Crystal record: TiPtTe4 (P-3m1)

The starting structure is that of PtTe2 (P-3m1), with 1/2 of the Pt replaced by Ti in one ordered arrangement.

PBE+D3(BJ): plane-wave DFT (VASP), gave the structure
r2SCAN+rVV10: meta-GGA DFT (VASP), relaxed for itself

Computing times, on virtual CPUs of a shared server
Method | k-points | One run
PBE+D3(BJ) (VASP) | 12×12×4 | 2.1 min on 1 CPU
r2SCAN+rVV10 (VASP) | 12×12×4 | 3.4 min on 6 CPUs
One run is the wall time to compute the 6-atom cell from scratch, at fixed geometry with those k-points, plus any analysis of its bands, orbitals and charges, which differs between methods.

The plasma energy is the unscreened one, from the bands' slopes on the Fermi surface, which was sampled on a fine grid of its own, and not on the k-mesh. It is not the plasmon's energy, which is shifted by transitions between bands. Among metals that have been measured, Drude fits to optical data mostly come within 10% of such values for simple and noble metals. They are up to about 40% lower for transition metals and their compounds, and lower still for strongly correlated ones. The mean over directions is a root mean square, and can be far from the value in any one direction: here the values in the basal plane and along c differ by a factor of up to 1.7. Spin-orbit coupling can matter with Pt: in tests on metals with 5d elements, it lowered the plasma energy by 5% typically and 17% at most. The product ρλ of resistivity and mean free path follows from the Fermi surface alone, which was sampled on a fine grid of its own, and not on the k-mesh. It assumes one mean free path λ for all electrons, and gives neither ρ nor λ by itself. The smaller it is, the less resistivity a thin film's or wire's surfaces add. As a guide to real films it is rough: among metals that have been measured, fits to resistivity against thickness match it for some, and are larger for most, at times tenfold. The mean over directions is a harmonic one, and can be far from the value in any one direction: here the values in the basal plane and along c differ by a factor of up to 3.0. Spin-orbit coupling can matter with Pt: in tests on W and Pt, it raised ρλ by 10 to 25%.

The crystal is trigonal (P-3m1). Its primitive cell in extended XYZ format, in Å:
6
Lattice="3.9103 0 0 -1.9551 3.3864 0 0 0 11.4518" pbc="T T T"
Ti 0 0 5.726
Te 1.955 1.129 4.089
Te 0 2.258 1.423
Te 1.955 1.129 10.028
Te 0 2.258 7.363
Pt 0 0 0

Property | PBE+D3(BJ) | r2SCAN+rVV10
Formation energy (eV/atom) | −0.518 | n/a
Volume per atom (Å³) | 25.27 | 26.87
Drude plasma energy (mean over directions), in eV | 2.67 | n/a
Resistivity times mean free path, ρλ (mean over directions), in 10⁻¹⁶ Ω m² | 31.7 | n/a

It has no band gap in PBE+D3(BJ), and the states at the Fermi level are mainly Ti d and Te p.